Tetragonal ZrTi3PdAu from first principles

ZrTi3PdAu was built from Zr4PdAu (P4/mmm) by replacing 75% of the Zr by Ti in an ordered pattern.

How was it computed?
Structure relaxed by r2SCAN in a DFT program. Relaxed separately: the hybrid HSE06 and PBEsol.

Computing times, on virtual CPUs of a shared AMD EPYC server
Method | k-points | One run
r2SCAN | 7×7×7 | 1.7 min on 1 CPU
PBEsol | 7×7×7 | 76 s on 1 CPU
r2SCAN+SOC | 7×7×7 | 2 min on 2 CPUs
HSE06 | 7×7×7 | 42 s on 16 CPUs
One run is the wall time to compute the 12-atom cell from scratch, at fixed geometry with those k-points, plus any analysis of its bands, orbitals and charges, which differs between methods.

HSE06 tends to make a metal's bands too wide and its moments too large, so a GGA is often nearer to measurement. The density of states is a broadened average over interpolated bands, and can be 20% or more from the value at the Fermi level itself.

Where are the atoms?
data_ZrTi3PdAu
_symmetry_space_group_name_H-M 'I4/mmm'
_symmetry_Int_Tables_number 139
_cell_length_a 4.446
_cell_length_b 4.446
_cell_length_c 21.309
_cell_angle_alpha 90
_cell_angle_beta 90
_cell_angle_gamma 90
loop_
_atom_site_label
_atom_site_fract_x
_atom_site_fract_y
_atom_site_fract_z
Ti1 0 0.5 0.0819
Ti2 0 0 0.334
Zr1 0 0 0.1704
Pd1 0 0.5 0.25
Au1 0 0 0.5
Au2 0 0 0

What does the calculation predict?
Property | Method and value
Formation energy (eV/atom) | r2SCAN gives −0.401, HSE06 gives −0.418, PBEsol gives −0.395
Volume per atom (Å³) | r2SCAN gives 17.55, HSE06 gives 17.49, PBEsol gives 17.04
Bulk modulus (GPa) | r2SCAN gives 137, PBEsol gives 139
Density of states within 0.4 eV of E_F (states/eV per atom) | r2SCAN gives 0.74, HSE06 gives 0.47, PBEsol gives 0.89

It has no band gap in r2SCAN. It has none in HSE06 either. The force field EAM has no result, as it relaxes the crystal to another structure.

What is known of its stability?
At 0 K, PBEsol finds no imaginary vibration at the zone centre, though the machine-learned potential PET-OMat-S finds it unstable, with imaginary vibration in a supercell of 48 atoms (down to 45i cm⁻¹). Its r2SCAN energy of mixing from Zr4PdAu and Ti4PdAu in the P4/mmm structure is +36 meV/atom.